Relaxed structures: BaRhIn2

The outermost plane of In on both faces of a (001) film of BaRhIn2 was replaced by Mg, Al or Ga. The film has 8 atoms in its cell. They relaxed, at the in-plane lattice that an earlier step gave it.

A (001) film of BaRhIn2, about 8 Å thick, relaxed in PBEsol (VASP):
8
Lattice="6.0699 0.0449 0 -1.673 4.1399 0 0 0 20.1374" pbc="T T F"
In 3.412 1.379 6.66
Ba 0.53 0.214 7.954
Rh 2.182 3.29 8.076
In 3.54 1.431 9.707
In 0.857 2.754 10.431
Rh 2.215 0.895 12.061
Ba 3.867 3.971 12.184
In 0.985 2.806 13.478

A (001) film of BaRhIn2, about 8 Å thick, relaxed in r2SCAN (VASP):
8
Lattice="6.0699 0.0449 0 -1.673 4.1399 0 0 0 20.1374" pbc="T T F"
In 3.393 1.371 6.597
Ba 0.509 0.206 7.894
Rh 2.148 3.276 8.035
In 3.529 1.426 9.695
In 0.867 2.759 10.442
Rh 2.249 0.909 12.103
Ba 3.888 3.979 12.243
In 1.004 2.814 13.541

A (001) film of BaRhIn2, about 8 Å thick, with Mg for the outermost In, relaxed in PBEsol (VASP):
8
Lattice="6.0699 0.0449 0 -1.673 4.1399 0 0 0 19.8149" pbc="T T F"
Mg 3.355 1.356 6.469
Ba 0.555 0.224 7.904
Rh 2.215 3.303 7.956
In 3.543 1.432 9.489
In 0.854 2.753 10.326
Rh 2.182 0.882 11.859
Ba 3.841 3.96 11.911
Mg 1.042 2.829 13.346

A (001) film of BaRhIn2, about 8 Å thick, with Mg for the outermost In, relaxed in r2SCAN (VASP):
8
Lattice="6.0699 0.0449 0 -1.673 4.1399 0 0 0 19.8149" pbc="T T F"
Mg 3.319 1.341 6.401
Ba 0.533 0.215 7.845
Rh 2.206 3.3 7.9
In 3.523 1.424 9.482
In 0.874 2.761 10.333
Rh 2.191 0.885 11.915
Ba 3.864 3.969 11.97
Mg 1.078 2.844 13.414

A (001) film of BaRhIn2, about 8 Å thick, with Al for the outermost In, relaxed in PBEsol (VASP):
8
Lattice="6.0699 0.0449 0 -1.673 4.1399 0 0 0 19.8149" pbc="T T F"
Al 3.283 1.327 6.83
Ba 0.469 0.19 7.743
Rh 2.204 3.299 7.836
In 3.506 1.417 9.611
In 0.891 2.768 10.204
Rh 2.193 0.886 11.978
Ba 3.927 3.995 12.072
Al 1.114 2.858 12.985

A (001) film of BaRhIn2, about 8 Å thick, with Al for the outermost In, relaxed in r2SCAN (VASP):
8
Lattice="6.0699 0.0449 0 -1.673 4.1399 0 0 0 19.8149" pbc="T T F"
Al 3.251 1.314 6.796
Ba 0.439 0.178 7.686
Rh 2.168 3.284 7.787
In 3.488 1.409 9.598
In 0.909 2.775 10.217
Rh 2.229 0.901 12.028
Ba 3.958 4.007 12.129
Al 1.146 2.871 13.019

A (001) film of BaRhIn2, about 8 Å thick, with Ga for the outermost In, relaxed in PBEsol (VASP):
8
Lattice="6.0699 0.0449 0 -1.673 4.1399 0 0 0 19.8149" pbc="T T F"
Ga 3.307 1.337 6.844
Ba 0.49 0.198 7.702
Rh 2.219 3.305 7.861
In 3.519 1.422 9.624
In 0.878 2.763 10.191
Rh 2.178 0.88 11.954
Ba 3.906 3.987 12.113
Ga 1.09 2.848 12.971

A (001) film of BaRhIn2, about 8 Å thick, with Ga for the outermost In, relaxed in r2SCAN (VASP):
8
Lattice="6.0699 0.0449 0 -1.673 4.1399 0 0 0 19.8149" pbc="T T F"
Ga 3.283 1.327 6.814
Ba 0.464 0.188 7.63
Rh 2.183 3.29 7.82
In 3.508 1.418 9.615
In 0.889 2.767 10.199
Rh 2.213 0.894 11.995
Ba 3.933 3.997 12.185
Ga 1.114 2.858 13.001
